Zr4RhCu (Cmmm)

Zr4RhCu was built from Ti4RhCu (Cmmm) by replacing Ti by Zr.

How was it computed?
We optimised the atoms and lattice with plane-wave r2SCAN in our DFT code, keeping the symmetry. For comparison we relaxed it with the hybrid HSE06 (our DFT code), PBEsol (our DFT code) and the hybrid HSE03+SOC (our DFT code).

Computing times, on virtual CPUs of a shared AMD EPYC server
Method | k-points | One run
r2SCAN (our DFT code) | 9×9×9 | 73 s on 1 CPU
PBEsol (our DFT code) | 9×9×9 | 53 s on 1 CPU
OFR2 (VASP) | 9×9×9 | not given
r2SCAN+SOC (our DFT code) | 9×9×9 | 2.1 min on 2 CPUs
HSE06 (our DFT code) | 7×7×7 | 46 s on 6 CPUs
HSE03+SOC (our DFT code) | 7×7×7 | 2.1 min on 16 CPUs
One run is the wall time to compute the 6-atom cell from scratch, at fixed geometry with those k-points, plus any analysis of its bands, orbitals and charges, which differs between methods.

HSE06 tends to make a metal's bands too wide and its moments too large, so a GGA is often nearer to measurement. HSE03+SOC tends to make a metal's bands too wide and its moments too large, so a GGA is often nearer to measurement. HSE03 is the screened hybrid HSE with about the range that was first printed for it, which is shorter than HSE06's. The density of states is a broadened average over interpolated bands, and can be 20% or more from the value at the Fermi level itself.

Where are the atoms?
The crystal is orthorhombic (Cmmm). Its primitive cell in fractional coordinates:
a, b, c = 5.866, 5.866, 4.635 Å; α, β, γ = 90°, 90°, 133.48°
Zr 0.6536 0.3464 0
Zr 0.3464 0.6536 0
Zr 0.8463 0.1537 0.5
Zr 0.1537 0.8463 0.5
Cu 0.5 0.5 0.5
Rh 0 0 0

What is known of its stability?
At 0 K, r2SCAN finds no imaginary vibration at the zone centre.

What does the calculation predict?
Property | r2SCAN | HSE06 | PBEsol | HSE03+SOC
Formation energy (eV/atom) | −0.372 | −0.409 | −0.353 | n/a
Volume per atom (Å³) | 19.29 | 19.25 | 18.71 | 19.28
Bulk modulus (GPa) | n/a | 130 | 135 | n/a
Density of states at E_F (states/eV per atom) | 0.54 | 0.44 | 0.55 | 0.48
Shear modulus (GPa) | n/a | 55 | 53 | n/a
Debye temperature from elasticity (K) | n/a | 333 | 326 | n/a
Highest phonon at Γ (cm⁻¹) | 231 | 232 | 230 | n/a

It has no band gap in r2SCAN, and the states at the Fermi level are mainly Zr d. It has none in HSE06 or HSE03+SOC either.